Relaxed structures: CoPtNi2

In CoPtNi2, every Co atom was replaced by Fe or Pd. Each began in the structure of CoPtNi2, and the atoms and the lattice relaxed within its symmetry.

PdPtNi2 (P4mm), held on the lattice of CoPtNi2, spin-polarized, relaxed in PBE (VASP):
{"group": "P4mm", "cell": {"a": 2.635, "c": 7.057}, "sites": [["Ni", "1a", 0, 0, 0.0203], ["Ni", "1b", 0.5, 0.5, 0.2305], ["Pd", "1a", 0, 0, 0.4796], ["Pt", "1b", 0.5, 0.5, 0.7697]]}
